Relaxed structures: SrCa2Cu2

In SrCa2Cu2, one Sr atom in 6 was replaced by Na, K or La. All runs used one cell of 30 atoms, in which the atoms and the lattice relaxed.

SrCa2Cu2 (P4/mbm), relaxed in r2SCAN:
{"group": "P4/mbm", "cell": {"a": 7.928, "c": 4.448}, "sites": [["Ca", "4h", 0.1623, 0.6623, 0.5], ["Cu", "4g", 0.1079, 0.3921, 0], ["Sr", "2a", 0, 0, 0]]}

SrCa2Cu2 (P4/mbm), relaxed in PBEsol:
{"group": "P4/mbm", "cell": {"a": 7.847, "c": 4.334}, "sites": [["Ca", "4h", 0.1626, 0.6626, 0.5], ["Cu", "4g", 0.1098, 0.3902, 0], ["Sr", "2a", 0, 0, 0]]}

SrCa2Cu2 (P4/mbm), relaxed in r2SCAN+D4:
{"group": "P4/mbm", "cell": {"a": 7.896, "c": 4.436}, "sites": [["Ca", "4h", 0.1626, 0.6626, 0.5], ["Cu", "4g", 0.1084, 0.3916, 0], ["Sr", "2a", 0, 0, 0]]}

Na substituting for Sr in SrCa2Cu2 (P4/mbm), 1 in 6, relaxed in r2SCAN:
{"group": "P4/m", "cell": {"a": 7.924, "c": 13.145}, "sites": [["Ca", "4k", 0.1645, 0.6598, 0.5], ["Ca", "8l", 0.1578, 0.6701, 0.1604], ["Cu", "4j", 0.1117, 0.3939, 0], ["Cu", "8l", 0.1074, 0.3915, 0.3294], ["Na", "1a", 0, 0, 0], ["Sr", "1c", 0.5, 0.5, 0], ["Sr", "2g", 0, 0, 0.3348], ["Sr", "2h", 0.5, 0.5, 0.3271]]}

Na substituting for Sr in SrCa2Cu2 (P4/mbm), 1 in 6, relaxed in PBEsol:
{"group": "P4/m", "cell": {"a": 7.851, "c": 12.799}, "sites": [["Ca", "4k", 0.1651, 0.66, 0.5], ["Ca", "8l", 0.1581, 0.6704, 0.1608], ["Cu", "4j", 0.1139, 0.3928, 0], ["Cu", "8l", 0.1093, 0.3899, 0.3296], ["Na", "1a", 0, 0, 0], ["Sr", "1c", 0.5, 0.5, 0], ["Sr", "2g", 0, 0, 0.3352], ["Sr", "2h", 0.5, 0.5, 0.327]]}

Na substituting for Sr in SrCa2Cu2 (P4/mbm), 1 in 6, relaxed in r2SCAN+D4:
{"group": "P4/m", "cell": {"a": 7.894, "c": 13.098}, "sites": [["Ca", "4k", 0.1647, 0.6601, 0.5], ["Ca", "8l", 0.158, 0.6704, 0.1604], ["Cu", "4j", 0.1119, 0.3931, 0], ["Cu", "8l", 0.1079, 0.3911, 0.3294], ["Na", "1a", 0, 0, 0], ["Sr", "1c", 0.5, 0.5, 0], ["Sr", "2g", 0, 0, 0.3347], ["Sr", "2h", 0.5, 0.5, 0.3271]]}

K substituting for Sr in SrCa2Cu2 (P4/mbm), 1 in 6, relaxed in r2SCAN:
{"group": "P4/m", "cell": {"a": 7.965, "c": 13.275}, "sites": [["Ca", "4k", 0.1631, 0.6596, 0.5], ["Ca", "8l", 0.1617, 0.6622, 0.1654], ["Cu", "4j", 0.1145, 0.4018, 0], ["Cu", "8l", 0.1072, 0.3915, 0.3311], ["K", "1a", 0, 0, 0], ["Sr", "1c", 0.5, 0.5, 0], ["Sr", "2g", 0, 0, 0.3361], ["Sr", "2h", 0.5, 0.5, 0.3317]]}

K substituting for Sr in SrCa2Cu2 (P4/mbm), 1 in 6, relaxed in PBEsol:
{"group": "P4/m", "cell": {"a": 7.892, "c": 12.906}, "sites": [["Ca", "4k", 0.1634, 0.6603, 0.5], ["Ca", "8l", 0.1619, 0.6629, 0.1655], ["Cu", "4j", 0.1161, 0.4, 0], ["Cu", "8l", 0.1091, 0.3897, 0.3314], ["K", "1a", 0, 0, 0], ["Sr", "1c", 0.5, 0.5, 0], ["Sr", "2g", 0, 0, 0.3361], ["Sr", "2h", 0.5, 0.5, 0.3316]]}

K substituting for Sr in SrCa2Cu2 (P4/mbm), 1 in 6, relaxed in r2SCAN+D4:
{"group": "P4/m", "cell": {"a": 7.935, "c": 13.228}, "sites": [["Ca", "4k", 0.1633, 0.6599, 0.5], ["Ca", "8l", 0.1618, 0.6627, 0.1653], ["Cu", "4j", 0.1147, 0.4011, 0], ["Cu", "8l", 0.1077, 0.3911, 0.3311], ["K", "1a", 0, 0, 0], ["Sr", "1c", 0.5, 0.5, 0], ["Sr", "2g", 0, 0, 0.3362], ["Sr", "2h", 0.5, 0.5, 0.3316]]}

La substituting for Sr in SrCa2Cu2 (P4/mbm), 1 in 6, relaxed in r2SCAN:
{"group": "P4/m", "cell": {"a": 7.841, "c": 13.493}, "sites": [["Ca", "4k", 0.1632, 0.6633, 0.5], ["Ca", "8l", 0.1622, 0.6644, 0.1663], ["Cu", "4j", 0.101, 0.3815, 0], ["Cu", "8l", 0.1089, 0.3915, 0.3345], ["La", "1a", 0, 0, 0], ["Sr", "1c", 0.5, 0.5, 0], ["Sr", "2g", 0, 0, 0.331], ["Sr", "2h", 0.5, 0.5, 0.3328]]}

La substituting for Sr in SrCa2Cu2 (P4/mbm), 1 in 6, relaxed in PBEsol:
{"group": "P4/m", "cell": {"a": 7.766, "c": 13.137}, "sites": [["Ca", "4k", 0.1634, 0.6637, 0.5], ["Ca", "8l", 0.1626, 0.6646, 0.1661], ["Cu", "4j", 0.1035, 0.3796, 0], ["Cu", "8l", 0.1106, 0.3898, 0.3343], ["La", "1a", 0, 0, 0], ["Sr", "1c", 0.5, 0.5, 0], ["Sr", "2g", 0, 0, 0.3307], ["Sr", "2h", 0.5, 0.5, 0.3328]]}

La substituting for Sr in SrCa2Cu2 (P4/mbm), 1 in 6, relaxed in r2SCAN+D4:
{"group": "P4/m", "cell": {"a": 7.813, "c": 13.445}, "sites": [["Ca", "4k", 0.1633, 0.6636, 0.5], ["Ca", "8l", 0.1625, 0.6645, 0.1663], ["Cu", "4j", 0.1018, 0.3814, 0], ["Cu", "8l", 0.1092, 0.3912, 0.3345], ["La", "1a", 0, 0, 0], ["Sr", "1c", 0.5, 0.5, 0], ["Sr", "2g", 0, 0, 0.3309], ["Sr", "2h", 0.5, 0.5, 0.3329]]}
